Relaxed structures: TaNb2Mn3

One point defect at a time was put into TaNb2Mn3: Mn vacancy (next to 4 Nb and 4 Ta); Nb-on-Ta antisite; H interstitial. The perfect cell has 24 atoms. Its lattice was held, and the atoms relaxed.

A neutral Mn vacancy (next to 4 Nb and 4 Ta) in TaNb2Mn3 (P4/mmm), 24-atom cell, relaxed in r2SCAN:
{"group": "I4mm", "cell": {"a": 6.098, "c": 18.304}, "sites": [["Mn", "2a", 0, 0, 0.1659], ["Mn", "2a", 0, 0, 0.5012], ["Mn", "2a", 0, 0, 0.6682], ["Mn", "2a", 0, 0, 0.833], ["Mn", "2a", 0, 0, 0.9985], ["Mn", "4b", 0, 0.5, 0.1671], ["Mn", "4b", 0, 0.5, 0.3332], ["Mn", "4b", 0, 0.5, 0.4998], ["Nb", "8c", 0.2466, 0.2466, 0.4154], ["Nb", "8c", 0.25, 0.25, 0.5834], ["Ta", "8c", 0.2469, 0.2469, 0.2512]]}

A neutral Mn vacancy (next to 4 Nb and 4 Ta) in TaNb2Mn3 (P4/mmm), 24-atom cell, relaxed in PBEsol:
{"group": "I4mm", "cell": {"a": 6.053, "c": 18.167}, "sites": [["Mn", "2a", 0, 0, 0.1656], ["Mn", "2a", 0, 0, 0.5013], ["Mn", "2a", 0, 0, 0.6684], ["Mn", "2a", 0, 0, 0.8332], ["Mn", "2a", 0, 0, 0.9982], ["Mn", "4b", 0, 0.5, 0.167], ["Mn", "4b", 0, 0.5, 0.3333], ["Mn", "4b", 0, 0.5, 0.4998], ["Nb", "8c", 0.2466, 0.2466, 0.4155], ["Nb", "8c", 0.2499, 0.2499, 0.5833], ["Ta", "8c", 0.2468, 0.2468, 0.2512]]}

A neutral Nb-on-Ta antisite in TaNb2Mn3 (P4/mmm), 24-atom cell, relaxed in r2SCAN:
{"group": "I4/mmm", "cell": {"a": 6.098, "c": 18.304}, "sites": [["Mn", "8f", 0.25, 0.25, 0.25], ["Mn", "16m", 0.2499, 0.2499, 0.4168], ["Nb", "2a", 0, 0, 0], ["Nb", "4e", 0, 0, 0.1669], ["Nb", "4e", 0, 0, 0.3335], ["Nb", "8g", 0, 0.5, 0.1665], ["Ta", "2b", 0, 0, 0.5], ["Ta", "4c", 0, 0.5, 0]]}

A neutral Nb-on-Ta antisite in TaNb2Mn3 (P4/mmm), 24-atom cell, relaxed in PBEsol:
{"group": "I4/mmm", "cell": {"a": 6.053, "c": 18.167}, "sites": [["Mn", "8f", 0.25, 0.25, 0.25], ["Mn", "16m", 0.25, 0.25, 0.4167], ["Nb", "2a", 0, 0, 0], ["Nb", "4e", 0, 0, 0.1669], ["Nb", "4e", 0, 0, 0.3334], ["Nb", "8g", 0, 0.5, 0.1666], ["Ta", "2b", 0, 0, 0.5], ["Ta", "4c", 0, 0.5, 0]]}

A neutral H interstitial in TaNb2Mn3 (P4/mmm), 24-atom cell, relaxed in r2SCAN:
{"group": "I4mm", "cell": {"a": 6.098, "c": 18.304}, "sites": [["H", "2a", 0, 0, 0.5785], ["Mn", "2a", 0, 0, 0.1617], ["Mn", "2a", 0, 0, 0.3278], ["Mn", "2a", 0, 0, 0.4894], ["Mn", "2a", 0, 0, 0.6672], ["Mn", "2a", 0, 0, 0.8284], ["Mn", "2a", 0, 0, 0.9953], ["Mn", "4b", 0, 0.5, 0.1623], ["Mn", "4b", 0, 0.5, 0.3281], ["Mn", "4b", 0, 0.5, 0.4947], ["Nb", "8c", 0.2471, 0.2471, 0.0784], ["Nb", "8c", 0.2495, 0.2495, 0.9112], ["Ta", "8c", 0.2496, 0.2496, 0.2455]]}

A neutral H interstitial in TaNb2Mn3 (P4/mmm), 24-atom cell, relaxed in PBEsol:
{"group": "I4mm", "cell": {"a": 6.053, "c": 18.167}, "sites": [["H", "2a", 0, 0, 0.5783], ["Mn", "2a", 0, 0, 0.1618], ["Mn", "2a", 0, 0, 0.3277], ["Mn", "2a", 0, 0, 0.4885], ["Mn", "2a", 0, 0, 0.6678], ["Mn", "2a", 0, 0, 0.8287], ["Mn", "2a", 0, 0, 0.995], ["Mn", "4b", 0, 0.5, 0.1623], ["Mn", "4b", 0, 0.5, 0.3283], ["Mn", "4b", 0, 0.5, 0.4945], ["Nb", "8c", 0.2476, 0.2476, 0.0782], ["Nb", "8c", 0.2494, 0.2494, 0.9113], ["Ta", "8c", 0.2494, 0.2494, 0.2454]]}
